Relaxed structures: LaTaSi3

The outermost plane of Si on both faces of a (11-20) film of LaTaSi3 was replaced by Ga, Ge or Sn. The film has 30 atoms in its cell. They relaxed, at the in-plane lattice that an earlier step gave it.

A (11-20) film of LaTaSi3, about 9 Å thick (on the ordered crystal's own axes), relaxed in PBEsol:
30
Lattice="5.719 0 0 0 10.6967 0 0 0 21.5869" pbc="T T F"
Si 4.289 0.988 6.495
Si 1.43 9.708 6.495
Si 4.289 3.205 7.396
Si 1.43 7.492 7.396
La 1.43 1.801 7.793
Ta 0 5.348 7.816
Ta 2.86 5.348 7.816
La 4.289 8.896 7.793
Si 4.289 1.049 8.875
Si 1.43 9.648 8.875
Si 1.43 4.286 9.599
Si 4.289 6.41 9.599
Ta 0 0 10.793
Ta 2.86 0 10.793
Si 1.43 2.174 10.793
La 4.289 3.563 10.793
La 1.43 7.134 10.793
Si 4.289 8.523 10.793
Si 1.43 4.286 11.988
Si 4.289 6.41 11.988
Si 4.289 1.049 12.712
Si 1.43 9.648 12.712
La 1.43 1.801 13.794
Ta 0 5.348 13.771
Ta 2.86 5.348 13.771
La 4.289 8.896 13.794
Si 4.289 3.205 14.191
Si 1.43 7.492 14.191
Si 4.289 0.988 15.092
Si 1.43 9.708 15.092

A (11-20) film of LaTaSi3, about 9 Å thick (on the ordered crystal's own axes), relaxed in r2SCAN:
30
Lattice="5.719 0 0 0 10.6967 0 0 0 21.5869" pbc="T T F"
Si 4.289 1.049 6.487
Si 1.43 9.648 6.487
Si 4.289 3.253 7.304
Si 1.43 7.444 7.304
La 1.43 1.825 7.72
La 4.289 8.871 7.72
Ta 0 5.348 7.824
Ta 2.86 5.348 7.824
Si 4.289 1.021 8.846
Si 1.43 9.676 8.846
Si 1.43 4.266 9.597
Si 4.289 6.431 9.597
Ta 0 0 10.793
Ta 2.86 0 10.793
Si 1.43 2.178 10.793
La 4.289 3.564 10.793
La 1.43 7.132 10.793
Si 4.289 8.518 10.793
Si 1.43 4.266 11.99
Si 4.289 6.431 11.99
Si 4.289 1.021 12.741
Si 1.43 9.676 12.741
Ta 0 5.348 13.763
Ta 2.86 5.348 13.763
La 1.43 1.825 13.867
La 4.289 8.871 13.867
Si 4.289 3.253 14.283
Si 1.43 7.444 14.283
Si 4.289 1.049 15.099
Si 1.43 9.648 15.099

A (11-20) film of LaTaSi3, about 9 Å thick (on the ordered crystal's own axes), with Ga for the outermost Si, relaxed in PBEsol:
30
Lattice="5.719 0 0 0 10.6967 0 0 0 21.5965" pbc="T T F"
Ga 4.289 0.879 6.289
Ga 1.43 9.817 6.289
Si 4.289 3.205 7.413
Si 1.43 7.492 7.413
La 1.43 1.829 7.81
Ta 0 5.348 7.832
Ta 2.86 5.348 7.832
La 4.289 8.867 7.81
Si 4.289 1.035 8.864
Si 1.43 9.662 8.864
Si 1.43 4.28 9.601
Si 4.289 6.417 9.601
Ta 0 0 10.798
Ta 2.86 0 10.798
Si 1.43 2.176 10.798
La 4.289 3.55 10.798
La 1.43 7.147 10.798
Si 4.289 8.521 10.798
Si 1.43 4.28 11.996
Si 4.289 6.417 11.996
Si 4.289 1.035 12.732
Si 1.43 9.662 12.732
La 1.43 1.829 13.787
Ta 0 5.348 13.764
Ta 2.86 5.348 13.764
La 4.289 8.867 13.787
Si 4.289 3.205 14.184
Si 1.43 7.492 14.184
Ga 4.289 0.879 15.307
Ga 1.43 9.817 15.307

A (11-20) film of LaTaSi3, about 9 Å thick (on the ordered crystal's own axes), with Ga for the outermost Si, relaxed in r2SCAN:
30
Lattice="5.719 0 0 0 10.6967 0 0 0 21.5965" pbc="T T F"
Ga 4.289 0.905 6.256
Ga 1.43 9.792 6.256
Si 4.289 3.225 7.334
Si 1.43 7.472 7.334
La 1.43 1.836 7.746
La 4.289 8.86 7.746
Ta 0 5.348 7.836
Ta 2.86 5.348 7.836
Si 4.289 1.015 8.836
Si 1.43 9.682 8.836
Si 1.43 4.263 9.597
Si 4.289 6.434 9.597
Ta 0 0 10.798
Ta 2.86 0 10.798
Si 1.43 2.178 10.798
La 4.289 3.54 10.798
La 1.43 7.157 10.798
Si 4.289 8.519 10.798
Si 1.43 4.263 12
Si 4.289 6.434 12
Si 4.289 1.015 12.761
Si 1.43 9.682 12.761
Ta 0 5.348 13.76
Ta 2.86 5.348 13.76
La 1.43 1.836 13.851
La 4.289 8.86 13.851
Si 4.289 3.225 14.263
Si 1.43 7.472 14.263
Ga 4.289 0.905 15.34
Ga 1.43 9.792 15.34

A (11-20) film of LaTaSi3, about 9 Å thick (on the ordered crystal's own axes), with Ge for the outermost Si, relaxed in PBEsol:
30
Lattice="5.719 0 0 0 10.6967 0 0 0 21.5965" pbc="T T F"
Ge 4.289 0.915 6.367
Ge 1.43 9.782 6.367
Si 4.289 3.192 7.436
Si 1.43 7.505 7.436
La 1.43 1.824 7.822
Ta 0 5.348 7.82
Ta 2.86 5.348 7.82
La 4.289 8.873 7.822
Si 4.289 1.052 8.862
Si 1.43 9.645 8.862
Si 1.43 4.299 9.608
Si 4.289 6.397 9.608
Ta 0 0 10.798
Ta 2.86 0 10.798
Si 1.43 2.175 10.798
La 4.289 3.539 10.798
La 1.43 7.157 10.798
Si 4.289 8.521 10.798
Si 1.43 4.299 11.988
Si 4.289 6.397 11.988
Si 4.289 1.052 12.734
Si 1.43 9.645 12.734
La 1.43 1.824 13.774
Ta 0 5.348 13.777
Ta 2.86 5.348 13.777
La 4.289 8.873 13.774
Si 4.289 3.192 14.16
Si 1.43 7.505 14.16
Ge 4.289 0.915 15.229
Ge 1.43 9.782 15.229

A (11-20) film of LaTaSi3, about 9 Å thick (on the ordered crystal's own axes), with Ge for the outermost Si, relaxed in r2SCAN:
30
Lattice="5.719 0 0 0 10.6967 0 0 0 21.5965" pbc="T T F"
Ge 4.289 0.95 6.34
Ge 1.43 9.746 6.34
Si 4.289 3.207 7.38
Si 1.43 7.49 7.38
La 1.43 1.832 7.764
Ta 0 5.348 7.815
Ta 2.86 5.348 7.815
La 4.289 8.865 7.764
Si 4.289 1.046 8.832
Si 1.43 9.651 8.832
Si 1.43 4.288 9.606
Si 4.289 6.409 9.606
Ta 0 0 10.798
Ta 2.86 0 10.798
Si 1.43 2.182 10.798
La 4.289 3.538 10.798
La 1.43 7.159 10.798
Si 4.289 8.515 10.798
Si 1.43 4.288 11.991
Si 4.289 6.409 11.991
Si 4.289 1.046 12.765
Si 1.43 9.651 12.765
La 1.43 1.832 13.832
Ta 0 5.348 13.782
Ta 2.86 5.348 13.782
La 4.289 8.865 13.832
Si 4.289 3.207 14.216
Si 1.43 7.49 14.216
Ge 4.289 0.95 15.256
Ge 1.43 9.746 15.256

A (11-20) film of LaTaSi3, about 9 Å thick (on the ordered crystal's own axes), with Sn for the outermost Si, relaxed in PBEsol:
30
Lattice="5.719 0 0 0 10.6967 0 0 0 21.5965" pbc="T T F"
Sn 4.289 0.861 6.029
Sn 1.43 9.836 6.029
Si 4.289 3.205 7.493
Si 1.43 7.492 7.493
Ta 0 5.348 7.829
Ta 2.86 5.348 7.829
La 1.43 1.881 7.862
La 4.289 8.816 7.862
Si 4.289 1.05 8.825
Si 1.43 9.647 8.825
Si 1.43 4.32 9.619
Si 4.289 6.377 9.619
Ta 0 0 10.798
Ta 2.86 0 10.798
Si 1.43 2.177 10.798
La 4.289 3.513 10.798
La 1.43 7.183 10.798
Si 4.289 8.52 10.798
Si 1.43 4.32 11.977
Si 4.289 6.377 11.977
Si 4.289 1.05 12.772
Si 1.43 9.647 12.772
La 1.43 1.881 13.734
La 4.289 8.816 13.734
Ta 0 5.348 13.767
Ta 2.86 5.348 13.767
Si 4.289 3.205 14.103
Si 1.43 7.492 14.103
Sn 4.289 0.861 15.567
Sn 1.43 9.836 15.567

A (11-20) film of LaTaSi3, about 9 Å thick (on the ordered crystal's own axes), with Sn for the outermost Si, relaxed in r2SCAN:
30
Lattice="5.719 0 0 0 10.6967 0 0 0 21.5965" pbc="T T F"
Sn 4.289 0.877 5.969
Sn 1.43 9.82 5.969
Si 4.289 3.211 7.444
Si 1.43 7.486 7.444
La 1.43 1.886 7.816
Ta 0 5.348 7.823
Ta 2.86 5.348 7.823
La 4.289 8.811 7.816
Si 4.289 1.051 8.791
Si 1.43 9.646 8.791
Si 1.43 4.311 9.617
Si 4.289 6.386 9.617
Ta 0 0 10.798
Ta 2.86 0 10.798
Si 1.43 2.181 10.798
La 4.289 3.51 10.798
La 1.43 7.187 10.798
Si 4.289 8.515 10.798
Si 1.43 4.311 11.979
Si 4.289 6.386 11.979
Si 4.289 1.051 12.806
Si 1.43 9.646 12.806
La 1.43 1.886 13.78
Ta 0 5.348 13.774
Ta 2.86 5.348 13.774
La 4.289 8.811 13.78
Si 4.289 3.211 14.152
Si 1.43 7.486 14.152
Sn 4.289 0.877 15.627
Sn 1.43 9.82 15.627
